Relaxed structures: InAs

Films of InAs with (001) faces were cut to different thicknesses. Each has the bulk's composition, and bare surfaces. The in-plane lattice was held at the bulk's, and all atoms relaxed.

The (001) surface of InAs (Pa-3), 3.7 Å film, relaxed in r2SCAN (VASP):
8
Lattice="7.4753 0 0 0 7.4753 0 0 0 14.7091" pbc="T T F"
As 4.507 1.131 6.125
As 6.706 4.869 6.125
In 6.569 2.411 7.072
In 4.643 6.149 7.072
In 2.832 2.411 7.637
In 0.906 6.149 7.637
As 0.769 1.131 8.584
As 2.968 4.869 8.584

The (001) surface of InAs (Pa-3), 3.7 Å film, relaxed in PBEsol (VASP):
8
Lattice="7.4279 0 0 0 7.4279 0 0 0 14.7091" pbc="T T F"
As 4.482 1.124 6.101
As 6.66 4.838 6.101
In 6.536 2.396 7.078
In 4.606 6.11 7.078
In 2.822 2.396 7.631
In 0.892 6.11 7.631
As 0.768 1.124 8.608
As 2.946 4.838 8.608

The (001) surface of InAs (Pa-3), 7.4 Å film, relaxed in r2SCAN (VASP) (doubtful: the cells may differ in a second way, such as a distortion that only some of them made, so their differences needn't come from the stated change):
16
Lattice="7.4753 0 0 0 7.4753 0 0 0 18.423" pbc="T T F"
As 4.337 1.407 5.82
As 6.875 5.145 5.82
In 6.468 2.683 6.609
In 4.745 6.42 6.609
In 3.148 2.416 7.951
In 0.59 6.153 7.951
As 0.71 1.381 8.1
As 3.027 5.118 8.1
As 4.448 2.357 10.323
As 6.765 6.095 10.323
In 6.886 1.322 10.472
In 4.327 5.06 10.472
In 2.73 1.055 11.814
In 1.008 4.792 11.814
As 0.6 2.33 12.603
As 3.138 6.068 12.603

The (001) surface of InAs (Pa-3), 7.4 Å film, relaxed in PBEsol (VASP) (doubtful: the cells may differ in a second way, such as a distortion that only some of them made, so their differences needn't come from the stated change):
16
Lattice="7.4279 0 0 0 7.4279 0 0 0 18.423" pbc="T T F"
As 4.304 1.386 5.807
As 6.838 5.1 5.807
In 6.42 2.656 6.628
In 4.722 6.37 6.628
In 3.144 2.388 7.95
In 0.57 6.102 7.95
As 0.713 1.36 8.11
As 3.001 5.074 8.11
As 4.427 2.354 10.313
As 6.715 6.068 10.313
In 6.858 1.326 10.473
In 4.284 5.04 10.473
In 2.706 1.058 11.795
In 1.008 4.772 11.795
As 0.59 2.328 12.616
As 3.124 6.042 12.616

The (001) surface of InAs (Pa-3), 11.1 Å film, relaxed in r2SCAN (VASP):
24
Lattice="7.4753 0 0 0 7.4753 0 0 0 22.137" pbc="T T F"
As 4.871 1.049 6.213
As 6.342 4.786 6.213
In 2.983 2.425 7.274
In 0.755 6.163 7.274
In 6.323 2.639 7.766
In 4.89 6.377 7.766
As 0.995 1.115 8.285
As 2.742 4.853 8.285
As 4.777 2.655 10.103
As 6.436 6.393 10.103
In 2.569 1.134 10.555
In 1.168 4.872 10.555
In 6.307 1.134 11.582
In 4.906 4.872 11.582
As 1.04 2.655 12.034
As 2.698 6.393 12.034
As 4.733 1.115 13.852
As 6.48 4.853 13.852
In 2.585 2.639 14.371
In 1.153 6.377 14.371
In 6.721 2.425 14.863
In 4.492 6.163 14.863
As 1.134 1.049 15.924
As 2.604 4.786 15.924

The (001) surface of InAs (Pa-3), 11.1 Å film, relaxed in PBEsol (VASP):
24
Lattice="7.4279 0 0 0 7.4279 0 0 0 22.137" pbc="T T F"
As 4.846 1.043 6.204
As 6.296 4.757 6.204
In 2.961 2.371 7.333
In 0.752 6.085 7.333
In 6.282 2.635 7.768
In 4.86 6.349 7.768
As 0.955 1.087 8.35
As 2.759 4.801 8.35
As 4.727 2.666 10.068
As 6.415 6.38 10.068
In 2.546 1.146 10.58
In 1.168 4.86 10.58
In 6.26 1.146 11.557
In 4.882 4.86 11.557
As 1.013 2.666 12.069
As 2.701 6.38 12.069
As 4.669 1.087 13.787
As 6.473 4.801 13.787
In 2.568 2.635 14.369
In 1.146 6.349 14.369
In 6.675 2.371 14.804
In 4.466 6.085 14.804
As 1.132 1.043 15.933
As 2.582 4.757 15.933
